GdRu2GeSi (I4mm)

GdRu2GeSi was derived from LaRu2GeSi (I4mm) by replacing La by Gd.

Method
Structure relaxed by PBEsol in the program VASP. Also run on that structure: MVS (VASP). Relaxed separately: the machine-learned potential SevenNet-0 and r2SCAN (VASP).

Computing times, on virtual CPUs of a shared Intel Xeon server
Method | k-points | One run
PBEsol (VASP) | 9×9×9 | 3.8 min on 6 CPUs
r2SCAN (VASP) | 9×9×9 | 6.8 min on 8 CPUs
MVS (VASP) | 9×9×9 | 32 min on 2 CPUs
SevenNet-0 | n/a | under 1 s on 1 CPU
One run is the wall time to compute the 5-atom cell from scratch, at fixed geometry with those k-points, plus any analysis of its bands, orbitals and charges, which differs between methods.

PBEsol: Without U the 4f levels lie too near the Fermi level. r2SCAN: Without U the 4f levels lie too near the Fermi level. MVS: Without U the 4f levels lie too near the Fermi level. MVS is the meta-GGA “made very simple”, a forerunner of SCAN. The density of states is a broadened average over interpolated bands, and can be 20% or more from the value at the Fermi level itself. Bulk GdRu2GeSi was computed with parallel spins. At its relaxed geometry under PBEsol, one antiparallel start ends within 15 meV per magnetic atom, so the true order is left open.

Structure
The crystal is tetragonal (I4mm). Its primitive cell in fractional coordinates:
a, b, c = 4.175, 4.175, 5.681 Å; α, β, γ = 111.56°, 68.44°, 90°
Si 0.6348 0.3652 0.7303
Ge 0.3735 0.6265 0.2529
Ru 0.745 0.755 0.51
Ru 0.245 0.255 0.51
Gd 0.9996 0.0004 0.0007

Properties
Property | PBEsol | SevenNet-0 | r2SCAN | MVS
Formation energy (eV/atom) | −0.797 | −0.808 | −0.823 | n/a
Spin moment per atom (μB) | 1.42 | n/a | 1.43 | 1.44
Volume per atom (Å³) | 16.92 | 17.70 | 17.26 | n/a
Bulk modulus (GPa) | n/a | 130 | n/a | n/a
Density of states at E_F (states/eV per atom) | 0.56 | n/a | 0.47 | 0.49

It has no band gap in PBEsol, and the states at the Fermi level are mainly Ru d.

Stability
At 0 K, SevenNet-0 finds no imaginary vibration in a supercell of 40 atoms.